Relaxed structures: Ag2CdZn3Ga2S8

Hydrostatic pressure was applied to Ag2CdZn3Ga2S8. The atoms and the lattice relaxed at each pressure.

Ag2CdZn3Ga2S8 (P1), relaxed in HSE06 (VASP):
16
Lattice="-0.0118 -6.4379 -0.0012 -6.7124 -0.0002 0.0009 0.0175 0.0054 -7.9516" pbc="T T T"
S -2.351 -5.463 -7.863
Ga -2.29 -3.186 -7.932
Ag -6.691 -0.023 -7.915
S -3.375 -2.321 -6.119
Zn -3.338 -6.402 -5.983
Zn -5.577 -3.172 -5.987
S -5.518 -5.538 -5.847
S -2.088 -5.731 -4.117
Ga -6.622 -6.382 -4.04
Ag -2.14 -3.177 -4.041
S -6.465 -2.239 -3.999
S -5.723 -5.536 -2.134
Cd -3.348 -6.413 -2.029
Zn -5.635 -3.186 -1.988
S -3.373 -2.513 -1.877
S -0.091 -2.558 -0.003

Ag2CdZn3Ga2S8 (P1), at 2 GPa, relaxed in HSE06 (VASP):
16
Lattice="-0.0135 -6.3865 -0.0009 -6.6487 -0.0021 0.0013 0.0179 0.0057 -7.8814" pbc="T T T"
Ga -2.267 -3.161 -7.864
S -2.323 -5.424 -7.792
Ag -6.621 -0.03 -7.84
S -3.344 -2.302 -6.062
Zn -3.309 -6.354 -5.93
Zn -5.527 -3.148 -5.934
S -5.468 -5.492 -5.799
S -2.076 -5.677 -4.081
Ga -6.563 -6.332 -4.002
Ag -2.119 -3.15 -4.01
S -6.404 -2.225 -3.964
S -5.676 -5.492 -2.105
Cd -3.318 -6.365 -2.01
Zn -5.586 -3.162 -1.969
S -3.341 -2.497 -1.87
S -0.086 -2.535 -0.003

Ag2CdZn3Ga2S8 (P1), at 2 GPa, relaxed in PBEsol (VASP):
16
Lattice="-0.0129 -6.3269 0.0004 -6.5809 -0.0016 -0.0004 0.0157 0.0073 -7.7614" pbc="T T T"
S -2.273 -5.387 -7.67
Ga -2.241 -3.127 -7.745
Ag -6.56 -0.042 -7.712
S -3.313 -2.273 -5.941
Zn -3.282 -6.295 -5.842
Zn -5.468 -3.119 -5.842
S -5.412 -5.434 -5.738
S -2.073 -5.595 -4.022
Ag -2.084 -3.126 -3.962
Ga -6.503 -6.27 -3.942
S -6.361 -2.22 -3.902
Cd -3.297 -6.312 -1.976
S -5.631 -5.435 -2.038
Zn -5.523 -3.132 -1.939
S -3.302 -2.482 -1.88
S -0.064 -2.489 0

Ag2CdZn3Ga2S8 (P1), at 2 GPa, relaxed in r2SCAN (VASP):
16
Lattice="-0.0164 -6.3706 0.0005 -6.6162 -0.0052 -0.0018 0.0141 0.0075 -7.8435" pbc="T T T"
Ga -2.259 -3.156 -7.823
S -0.06 -2.525 -7.841
Ag -6.585 -0.051 -7.797
S -2.312 -5.415 -7.749
S -3.339 -2.281 -6.031
Zn -3.301 -6.332 -5.903
Zn -5.501 -3.139 -5.9
S -5.443 -5.467 -5.778
S -2.083 -5.661 -4.067
Ga -6.539 -6.318 -3.988
Ag -2.105 -3.15 -4.011
S -6.374 -2.224 -3.942
S -5.67 -5.467 -2.087
Cd -3.32 -6.357 -1.997
Zn -5.552 -3.15 -1.96
S -3.322 -2.503 -1.875

Ag2CdZn3Ga2S8 (P1), at 4 GPa, relaxed in HSE06 (VASP):
16
Lattice="-0.0157 -6.3399 -0.0005 -6.5869 -0.0044 0.0007 0.017 0.0062 -7.8164" pbc="T T T"
Ga -2.246 -3.139 -7.801
Ag -6.554 -0.038 -7.77
S -2.299 -5.388 -7.728
S -3.315 -2.284 -6.009
Zn -3.282 -6.312 -5.882
Zn -5.478 -3.127 -5.885
S -5.421 -5.45 -5.753
Ga -6.508 -6.286 -3.968
S -2.068 -5.629 -4.048
Ag -2.096 -3.127 -3.984
S -6.345 -2.21 -3.93
S -5.633 -5.452 -2.078
Cd -3.293 -6.324 -1.993
Zn -5.536 -3.14 -1.952
S -3.307 -2.483 -1.866
S -0.08 -2.513 -0.002

Ag2CdZn3Ga2S8 (P1), at 4 GPa, relaxed in PBEsol (VASP):
16
Lattice="-0.0143 -6.2857 0.0008 -6.5218 -0.0032 -0.0015 0.0142 0.0077 -7.701" pbc="T T T"
Ga -2.221 -3.107 -7.689
S -0.045 -2.465 -7.7
S -2.254 -5.353 -7.612
Ag -6.499 -0.049 -7.645
S -3.285 -2.256 -5.895
Zn -3.257 -6.257 -5.799
Zn -5.421 -3.099 -5.795
S -5.366 -5.394 -5.694
S -2.065 -5.555 -3.991
Ga -6.449 -6.229 -3.909
Ag -2.06 -3.108 -3.941
S -6.3 -2.204 -3.87
Cd -3.275 -6.277 -1.96
S -5.59 -5.397 -2.014
Zn -5.474 -3.112 -1.923
S -3.269 -2.469 -1.876

Ag2CdZn3Ga2S8 (P1), at 4 GPa, relaxed in r2SCAN (VASP):
16
Lattice="-0.0192 -6.3272 0.0002 -6.5547 -0.0082 -0.0036 0.0117 0.0071 -7.7808" pbc="T T T"
Ga -2.239 -3.136 -7.772
S -2.291 -5.382 -7.688
Ag -6.521 -0.059 -7.717
S -3.311 -2.268 -5.987
Zn -3.275 -6.299 -5.858
Zn -5.458 -3.12 -5.858
S -5.395 -5.426 -5.728
Ga -6.485 -6.274 -3.951
S -2.075 -5.616 -4.036
Ag -2.081 -3.129 -3.992
S -6.314 -2.209 -3.911
S -5.63 -5.432 -2.056
Cd -3.295 -6.318 -1.98
Zn -5.503 -3.137 -1.948
S -3.289 -2.489 -1.877
S -0.069 -2.511 -0.001

Ag2CdZn3Ga2S8 (P1), at 6 GPa, relaxed in HSE06 (VASP):
16
Lattice="-0.0174 -6.2984 0 -6.5322 -0.0064 -0.0002 0.0158 0.0068 -7.7585" pbc="T T T"
S -2.279 -5.356 -7.674
Ga -2.228 -3.119 -7.746
Ag -6.496 -0.045 -7.703
S -3.288 -2.269 -5.963
Zn -3.26 -6.274 -5.844
Zn -5.435 -3.107 -5.841
S -5.379 -5.41 -5.71
S -2.062 -5.587 -4.021
Ag -2.072 -3.107 -3.961
Ga -6.461 -6.245 -3.936
S -6.29 -2.197 -3.899
S -5.597 -5.415 -2.053
Cd -3.273 -6.286 -1.98
Zn -5.49 -3.12 -1.936
S -3.276 -2.471 -1.862
S -0.075 -2.495 -0.001

Ag2CdZn3Ga2S8 (P1), at 6 GPa, relaxed in PBEsol (VASP):
16
Lattice="-0.0161 -6.2486 0.001 -6.4665 -0.0051 -0.0037 0.0114 0.0079 -7.6481" pbc="T T T"
S -2.238 -5.323 -7.565
Ga -2.205 -3.09 -7.641
S -0.043 -2.451 -7.645
Ag -6.443 -0.058 -7.582
S -3.259 -2.241 -5.858
Zn -3.234 -6.222 -5.764
Zn -5.379 -3.081 -5.755
S -5.325 -5.356 -5.652
S -2.06 -5.521 -3.964
Ga -6.402 -6.191 -3.88
Ag -2.035 -3.093 -3.929
S -6.243 -2.189 -3.841
S -5.556 -5.363 -1.992
Cd -3.259 -6.247 -1.947
Zn -5.426 -3.094 -1.91
S -3.236 -2.46 -1.877

Ag2CdZn3Ga2S8 (P1), at 6 GPa, relaxed in r2SCAN (VASP):
16
Lattice="-0.0207 -6.2906 -0.0001 -6.4972 -0.0099 -0.005 0.01 0.0066 -7.727" pbc="T T T"
Ga -2.219 -3.118 -7.723
Ag -6.462 -0.07 -7.662
S -2.273 -5.353 -7.634
S -3.282 -2.252 -5.948
Zn -3.253 -6.264 -5.817
Zn -5.41 -3.104 -5.813
S -5.355 -5.392 -5.693
S -2.07 -5.58 -4.005
Ag -2.057 -3.113 -3.977
Ga -6.435 -6.236 -3.925
S -6.257 -2.195 -3.883
Cd -3.274 -6.289 -1.962
S -5.591 -5.399 -2.037
Zn -5.456 -3.12 -1.937
S -3.255 -2.48 -1.876
S -0.06 -2.497 0.001

Ag2CdZn3Ga2S8 (P1), at 8 GPa, relaxed in HSE06 (VASP):
16
Lattice="-0.0197 -6.2614 -0.0003 -6.4773 -0.0089 -0.0025 0.0129 0.0063 -7.7086" pbc="T T T"
Ga -2.211 -3.104 -7.702
S -2.263 -5.329 -7.629
Ag -6.439 -0.054 -7.643
S -3.261 -2.256 -5.927
Zn -3.238 -6.241 -5.812
Zn -5.394 -3.089 -5.804
S -5.339 -5.374 -5.672
S -2.059 -5.552 -3.997
Ga -6.415 -6.209 -3.91
Ag -2.049 -3.092 -3.948
S -6.235 -2.184 -3.873
Cd -3.257 -6.255 -1.968
S -5.566 -5.383 -2.032
Zn -5.443 -3.104 -1.924
S -3.243 -2.461 -1.863
S -0.069 -2.479 0

Ag2CdZn3Ga2S8 (P1), at 8 GPa, relaxed in PBEsol (VASP):
16
Lattice="-0.0173 -6.2169 0.0005 -6.413 -0.0065 -0.0087 0.0054 0.0073 -7.6003" pbc="T T T"
S -0.042 -2.439 -7.596
S -2.228 -5.297 -7.526
Ag -6.394 -0.066 -7.518
S -3.238 -2.226 -5.832
Zn -3.213 -6.192 -5.735
Zn -5.342 -3.064 -5.719
S -5.287 -5.323 -5.613
Ga -6.358 -6.159 -3.853
S -2.058 -5.492 -3.94
Ag -2.01 -3.081 -3.931
S -6.186 -2.175 -3.815
S -5.529 -5.335 -1.969
Zn -5.376 -3.082 -1.9
S -3.2 -2.453 -1.886
Cd -3.231 -0.007 -1.937
Ga -2.197 -3.083 -0.005
